KSrLaTeO6 (F-43m)

This crystal was built from LiBaPrTeO6 (F-43m) by replacing Pr by La, then replacing Li by Ag, then replacing Ba by Sr, then replacing Ag by K.

We optimised the atoms and lattice with plane-wave PBE in our DFT code, keeping the symmetry. We then ran the hybrid HSE06@PBE (GPAW) on the result. For comparison we relaxed it with the machine-learned potential SevenNet-0 and r2SCAN (our DFT code).

Computing times, on virtual CPUs of a shared Intel Xeon (Granite Rapids) server
Method | k-points | One run
PBE (our DFT code) | 6×6×6 | 14 s on 1 CPU
r2SCAN (our DFT code) | 6×6×6 | 96 s on 1 CPU
HSE06@PBE (GPAW) | 4×4×4 | not given
HSE06 (our DFT code) | 4×4×4 | 2.8 min on 1 CPU
SevenNet-0 | n/a | under 1 s on 1 CPU
One run is the wall time to compute the 10-atom cell from scratch, at fixed geometry with those k-points, plus any analysis of its bands, orbitals and charges, which differs between methods.

A machine-learned potential finds that this structure, once disturbed, distorts and gains at least 277 meV per atom. Spin-orbit coupling is left out of the properties listed below, though the crystal holds Te.

The crystal is cubic (F-43m). Its primitive cell in extended XYZ format, in Å:
10
Lattice="0 4.2569 4.2569 4.2569 0 4.2569 4.2569 4.2569 0" pbc="T T T"
K 0 0 0
O 2.334 4.257 4.257
O 4.257 4.257 6.18
O 4.257 6.18 4.257
O 4.257 2.334 4.257
O 4.257 4.257 2.334
O 6.18 4.257 4.257
Te 4.257 4.257 4.257
Sr 6.385 6.385 6.385
La 2.128 2.128 2.128

K has 6 O at 2.33 Å; Te has 6 O at 1.92 Å.

Band gap (eV): PBE gives 2.28, HSE06@PBE gives 5.15, r2SCAN gives 2.96
Formation energy (eV/atom): PBE gives −1.925, SevenNet-0 gives −1.980, r2SCAN gives −2.182
Volume per atom (Å³): PBE gives 15.43, SevenNet-0 gives 15.50, r2SCAN gives 14.97
Highest TO phonon at Γ (cm⁻¹): PBE gives 753, SevenNet-0 gives 754

In PBE the gap is direct; the valence edge is mainly O p; the conduction edge is mainly La f.

At 0 K, PBE finds it unstable, with imaginary vibration at the zone centre (down to 248i cm⁻¹).